Relaxed structures: BeSe

The crystal structure of BeSe was changed from zinc blende to rocksalt, wurtzite or NiAs type. The composition was held, and the atoms and the lattice relaxed within each structure's symmetry.

BeSe (Fm-3m), unstable to distortion according to a learned potential, relaxed in PBEsol (VASP):
{"group": "Fm-3m", "cell": {"a": 4.875}, "sites": [["Be", "4a", 0, 0, 0], ["Se", "4b", 0, 0, 0.5]]}

BeSe (P63mc), relaxed in PBEsol (VASP):
{"group": "P6_3mc", "cell": {"a": 3.619, "c": 5.971}, "sites": [["Be", "2b", "1/3", "2/3", 0.0011], ["Se", "2b", "1/3", "2/3", 0.3749]]}

BeSe (P63/mmc), unstable to distortion according to a learned potential, relaxed in LDA (Quantum ESPRESSO):
{"group": "P6_3/mmc", "cell": {"a": 3.454, "c": 5.456}, "sites": [["Be", "2a", 0, 0, 0], ["Se", "2c", "1/3", "2/3", 0.25]]}
